Crystal record: Pb2Sn2SeTe3 (R-3m)

The starting structure is that of PbTe (Fm-3m), with 1/2 of the Pb replaced by Sn and 1/4 of the Te replaced by Se in one ordered arrangement.

How was it computed?
r2SCAN: meta-GGA DFT (our DFT code), gave the structure
HSE06: hybrid DFT (our DFT code), at the r2SCAN geometry
PBEsol: plane-wave DFT (our DFT code), relaxed for itself
MACE-MPA-0: machine-learned potential, relaxed for itself

Computing times, on virtual CPUs of a shared AMD EPYC server
Method | k-points | One run
r2SCAN (our DFT code) | 9×9×9 | 2.6 min on 1 CPU
r2SCAN (VASP) | 9×9×9 | not given
PBEsol (our DFT code) | 9×9×9 | 79 s on 1 CPU
MS1 (VASP) | 9×9×9 | not given
r2SCAN+rVV10 (our DFT code) | 9×9×9 | 47 s on 2 CPUs
B3LYP (our DFT code) | 5×5×5 | 45 s on 6 CPUs
HSE06 (our DFT code) | 9×9×9 | 73 s on 16 CPUs
MACE-MPA-0 | n/a | under 1 s on 1 CPU
One run is the wall time to compute the 8-atom cell from scratch, at fixed geometry with those k-points, plus any analysis of its bands, orbitals and charges, which differs between methods.

Spin-orbit coupling is left out of the properties listed below, though the crystal holds Pb and Te.

Where are the atoms?
The crystal is trigonal (R-3m). Its primitive cell in extended XYZ format, in Å:
8
Lattice="2.2494 3.896 0 -2.2494 3.896 0 0 -2.5973 14.6979" pbc="T T T"
Se 0 2.597 7.349
Sn 0 5.195 8.955
Sn 0 0 5.743
Te 0 0 0
Te 0 0 10.795
Te 0 5.195 3.903
Pb 0 2.597 12.753
Pb 0 2.597 1.945

Sn has 3 Se at 3.05 and 3 Te at 3.18 Å.

What is known of its stability?
The polar vibrations of monochalcogenides of Ge, Sn or Pb are sensitive to the pseudopotential, the basis and, with a narrow gap or none, the k-mesh. Under one functional, two programs can differ on them by tens of cm⁻¹, and even on whether the cell is stable, so a difference between methods needn't come from the functional. At 0 K, PBEsol finds no imaginary vibration at the zone centre.

What does the calculation predict?
Band gap (eV): r2SCAN gives 0.46, HSE06 gives 0.56, PBEsol gives 0.08
Formation energy (eV/atom): r2SCAN gives −0.412, PBEsol gives −0.364, MACE-MPA-0 gives −0.394
Volume per atom (Å³): r2SCAN gives 32.20, PBEsol gives 30.92, MACE-MPA-0 gives 32.69
Bulk modulus (GPa): PBEsol gives 48, MACE-MPA-0 gives 38
Shear modulus (GPa): PBEsol gives 29, MACE-MPA-0 gives 20
Debye temperature from elasticity (K): PBEsol gives 207, MACE-MPA-0 gives 176

In r2SCAN the gap is direct; the valence edge is mainly Te p and Sn s; the conduction edge is mainly Pb p and Sn p. The hybrid B3LYP in our DFT code disagrees on the band gap, giving 1.01 eV.